SrLa2ZrO6 (P21/c)

SrLa2ZrO6 was derived from BaLa2ZrO6 (P21/c; itself made from LaLuO3 by substitution) by replacing Ba by Sr.

Method
Structure relaxed by PBEsol in the program VASP. Also run on that structure: the hybrid HSE06@PBE (GPAW). Relaxed separately: the machine-learned potential SevenNet-0+D3(BJ).

Computing times, on virtual CPUs of a shared server
Method | k-points | One run
PBEsol (VASP) | 2×4×4 | not given
HSE06@PBE (GPAW) | 1×2×2 | 3.8 min on 6 CPUs
SevenNet-0+D3(BJ) | n/a | under 1 s on 1 CPU
One run is the wall time to compute the 20-atom cell from scratch, at fixed geometry with those k-points, plus any analysis of its bands, orbitals and charges, which differs between methods.

The HSE06@PBE k-mesh misses a band edge, which was reached by a step of 0.15 eV along the PBEsol bands.

Structure
data_SrLa2ZrO6
_symmetry_space_group_name_H-M 'P21/c'
_symmetry_Int_Tables_number 14
_cell_length_a 9.187
_cell_length_b 5.675
_cell_length_c 5.971
_cell_angle_alpha 90
_cell_angle_beta 90.95
_cell_angle_gamma 90
loop_
_atom_site_label
_atom_site_fract_x
_atom_site_fract_y
_atom_site_fract_z
O1 0.1215 0.7091 0.2888
O2 0.5555 0.2119 0.2136
O3 0.2888 0.1255 0.4516
Zr1 0.5 0 0.5
Sr1 0 0 0.5
La1 0.2654 0.9636 0.05

Sr has 6 O at 2.36 to 2.77 Å; La has 6 O at 2.25 to 2.58 Å; Zr has 6 O at 2.08 to 2.16 Å.

Stability
At 0 K, SevenNet-0+D3(BJ) finds no imaginary vibration in a supercell of 80 atoms.

Properties
Band gap (eV): PBEsol gives 2.76, HSE06@PBE gives 4.88
Formation energy (eV/atom): PBEsol gives −3.327, SevenNet-0+D3(BJ) gives −3.322
Volume per atom (Å³): PBEsol gives 15.56, SevenNet-0+D3(BJ) gives 15.70
Bulk modulus (GPa): SevenNet-0+D3(BJ) gives 95
Harmonic-mean electron mass (m_e): PBEsol gives 1.040

In PBEsol the gap is nearly direct; the valence edge is mainly O p; the conduction edge is mainly Zr d.